Relaxed structures: B6P

In B6P, every P atom was replaced by As or Sb. Each began in the structure of B6P, and the atoms and the lattice relaxed within its symmetry.

B6Sb (R-3m), relaxed in r2SCAN (VASP):
{"group": "R-3m", "cell": {"a": 6.451, "c": 12.065}, "sites": [["B", "18h", 0.05, 0.525, 0.6942], ["B", "18h", 0.1014, 0.2028, 0.8805], ["Sb", "6c", 0, 0, 0.3894]]}
